Computed properties of Sc3In3AlGaN8 (Cm)

Sc3In3AlGaN8 was derived from Y3In3Al2N8 (Cm; itself made from Y3ScN4 by substitution) by replacing 50% of the Al by Ga in an ordered pattern, then replacing Y by Sc.

We optimised the atoms and lattice with plane-wave LDA in VASP, keeping the symmetry. For comparison we relaxed it with the machine-learned potential PET-OMAD-S.

Computing times, on virtual CPUs of a shared server
Method | k-points | One run
LDA (VASP) | 8×5×8 | 2.8 min on 6 CPUs
PET-OMAD-S | n/a | under 1 s on 1 CPU
One run is the wall time to compute the 16-atom cell from scratch, at fixed geometry with those k-points, plus any analysis of its bands, orbitals and charges, which differs between methods.

Property | Method and value
Band gap (eV) | LDA gives 1.27
Formation energy (eV/atom) | LDA gives −1.053, PET-OMAD-S gives −0.851
Volume per atom (Å³) | LDA gives 10.88, PET-OMAD-S gives 11.11
Bulk modulus (GPa) | PET-OMAD-S gives 198
Harmonic-mean electron mass (m_e) | LDA gives 0.443
Harmonic-mean hole mass (m_e) | LDA gives 0.60

In LDA the gap is direct; the valence edge is mainly N p; the conduction edge is mainly Sc d.

At 0 K, PET-OMAD-S finds no imaginary vibration in a supercell of 64 atoms.

The crystal is monoclinic (Cm). Its primitive cell in extended XYZ format, in Å:
16
Lattice="0 3.1421 0 5.4284 0 -0.0045 -0.9304 -1.571 -10.2083" pbc="T T T"
N 0.934 1.571 -1.106
N -0.017 0 -3.855
N 0.884 1.571 -9.05
N 1.748 0 -6.35
N 3.579 0 -1.104
N 2.72 1.571 -3.899
N 3.561 0 -9.08
N 4.572 1.571 -6.411
Ga 4.498 1.571 -10.193
Al 1.785 0 -10.185
Sc -0.014 0 -7.751
Sc 0.886 1.571 -5.121
Sc 3.613 0 -5.116
In 1.806 0 -2.524
In 2.694 1.571 -7.676
In 4.518 1.571 -2.491